Orthorhombic SnPbSi6C4Ge4 from first principles

SnPbSi6C4Ge4 was modelled from SnSi3C2Ge2 (Fmm2; itself made from SiC by substitution) by replacing 50% of the Sn by Pb in an ordered pattern.

Method
The geometry is from r2SCAN (VASP, 520 eV cutoff) under symmetry constraints. Values from the machine-learned potential MACE-MPA-0 follow a separate relaxation.

Computing times, on virtual CPUs of a shared Intel Xeon server
Method | k-points | One run
r2SCAN (VASP) | 5×5×5 | not given
r2SCAN (GPAW) | 5×5×5 | 11 min on 8 CPUs
MS2 (VASP) | 5×5×5 | not given
TASK (VASP) | 5×5×5 | not given
HSE06 (VASP) | 6×6×6 | not given
MACE-MPA-0 | n/a | under 1 s on 1 CPU
One run is the wall time to compute the 16-atom cell from scratch, at fixed geometry with those k-points, plus any analysis of its bands, orbitals and charges, which differs between methods. HSE06 (VASP) takes its exact exchange from every second k-point along each axis.

The formation energy's elemental references include diamond-cubic C. The density of states is a broadened average over interpolated bands, and can be 20% or more from the value at the Fermi level itself.

Structure
{"space_group": "Amm2 (No. 38)", "abc_angstrom": [6.434, 7.796, 10.697], "angles": [90, 90, 90], "sites": [["C", "4e", 0.5, 0.2057, 0.487], ["C", "4d", 0, 0.2882, 0.4936], ["Si", "2b", 0.5, 0, 0.575], ["Si", "2a", 0, 0, 0.0807], ["Si", "8f", 0.2501, 0.2493, 0.4005], ["Ge", "4c", 0.1978, 0, 0.277], ["Ge", "4c", 0.2893, 0, 0.771], ["Pb", "2b", 0.5, 0, 0.0948], ["Sn", "2a", 0, 0, 0.59]]}

Properties
Property | r2SCAN | MACE-MPA-0
Formation energy (eV/atom) | 0.357 | 0.275
Volume per atom (Å³) | 16.77 | 17.04
Bulk modulus (GPa) | n/a | 79
Density of states within 0.4 eV of E_F (states/eV per atom) | 0.23 | n/a

It has no band gap in r2SCAN. It has none in HSE06 either.

Stability
At 0 K, MACE-MPA-0 finds no imaginary vibration at the zone centre. In r2SCAN it is unstable against its elements.